Relaxed structures: VWSe2Te2

In VWSe2Te2, every V atom was replaced by Zr, Mo or Hf. Each began in the structure of VWSe2Te2, and the atoms and the lattice relaxed within its symmetry.

VWSe2Te2 (P-6m2), spin-polarized, relaxed in LDA (GPAW) (doubtful):
{"group": "P-6m2", "cell": {"a": 3.332, "c": 13.239}, "sites": [["Se", "2g", 0, 0, 0.3765], ["Te", "2h", "1/3", "2/3", 0.1351], ["V", "1a", 0, 0, 0], ["W", "1d", "1/3", "2/3", 0.5]]}

ZrWSe2Te2 (P-6m2), relaxed in LDA (GPAW):
{"group": "P-6m2", "cell": {"a": 3.351, "c": 13.989}, "sites": [["Se", "2g", 0, 0, 0.3836], ["Te", "2h", "1/3", "2/3", 0.153], ["W", "1d", "1/3", "2/3", 0.5], ["Zr", "1a", 0, 0, 0]]}

ZrWSe2Te2 (P-6m2), relaxed in r2SCAN+rVV10 (our DFT code):
{"group": "P-6m2", "cell": {"a": 3.46, "c": 14.213}, "sites": [["Se", "2g", 0, 0, 0.3866], ["Te", "2h", "1/3", "2/3", 0.1476], ["W", "1d", "1/3", "2/3", 0.5], ["Zr", "1a", 0, 0, 0]]}

MoWSe2Te2 (P-6m2), relaxed in rVV10 (our DFT code):
{"group": "P-6m2", "cell": {"a": 3.468, "c": 13.741}, "sites": [["Mo", "1a", 0, 0, 0], ["Se", "2g", 0, 0, 0.3794], ["Te", "2h", "1/3", "2/3", 0.1365], ["W", "1d", "1/3", "2/3", 0.5]]}

MoWSe2Te2 (P-6m2), relaxed in LDA (GPAW):
{"group": "P-6m2", "cell": {"a": 3.349, "c": 13.297}, "sites": [["Mo", "1a", 0, 0, 0], ["Se", "2g", 0, 0, 0.3775], ["Te", "2h", "1/3", "2/3", 0.1381], ["W", "1d", "1/3", "2/3", 0.5]]}

HfWSe2Te2 (P-6m2), relaxed in rVV10 (our DFT code):
{"group": "P-6m2", "cell": {"a": 3.586, "c": 13.829}, "sites": [["Hf", "1a", 0, 0, 0], ["Se", "2g", 0, 0, 0.3828], ["Te", "2h", "1/3", "2/3", 0.1447], ["W", "1d", "1/3", "2/3", 0.5]]}

HfWSe2Te2 (P-6m2), relaxed in LDA (GPAW) (doubtful: it relaxed to a cell whose proportions differ from the given one's by over 8%):
{"group": "P-6m2", "cell": {"a": 3.345, "c": 13.942}, "sites": [["Hf", "1a", 0, 0, 0], ["Se", "2g", 0, 0, 0.383], ["Te", "2h", "1/3", "2/3", 0.152], ["W", "1d", "1/3", "2/3", 0.5]]}

HfWSe2Te2 (P-6m2), relaxed in r2SCAN+rVV10 (our DFT code):
{"group": "P-6m2", "cell": {"a": 3.54, "c": 13.772}, "sites": [["Hf", "1a", 0, 0, 0], ["Se", "2g", 0, 0, 0.3846], ["Te", "2h", "1/3", "2/3", 0.1424], ["W", "1d", "1/3", "2/3", 0.5]]}

HfWSe2Te2 (P-6m2), held on the lattice of VWSe2Te2, relaxed in rVV10 (our DFT code):
{"group": "P-6m2", "cell": {"a": 3.477, "c": 13.64}, "sites": [["Hf", "1a", 0, 0, 0], ["Se", "2g", 0, 0, 0.3794], ["Te", "2h", "1/3", "2/3", 0.1523], ["W", "1d", "1/3", "2/3", 0.5]]}

HfWSe2Te2 (P-6m2), held on the lattice of VWSe2Te2, relaxed in LDA (GPAW):
{"group": "P-6m2", "cell": {"a": 3.332, "c": 13.239}, "sites": [["Hf", "1a", 0, 0, 0], ["Se", "2g", 0, 0, 0.3772], ["Te", "2h", "1/3", "2/3", 0.1578], ["W", "1d", "1/3", "2/3", 0.5]]}

HfWSe2Te2 (P-6m2), held on the lattice of VWSe2Te2, relaxed in r2SCAN+rVV10 (our DFT code):
{"group": "P-6m2", "cell": {"a": 3.428, "c": 13.61}, "sites": [["Hf", "1a", 0, 0, 0], ["Se", "2g", 0, 0, 0.3812], ["Te", "2h", "1/3", "2/3", 0.1498], ["W", "1d", "1/3", "2/3", 0.5]]}
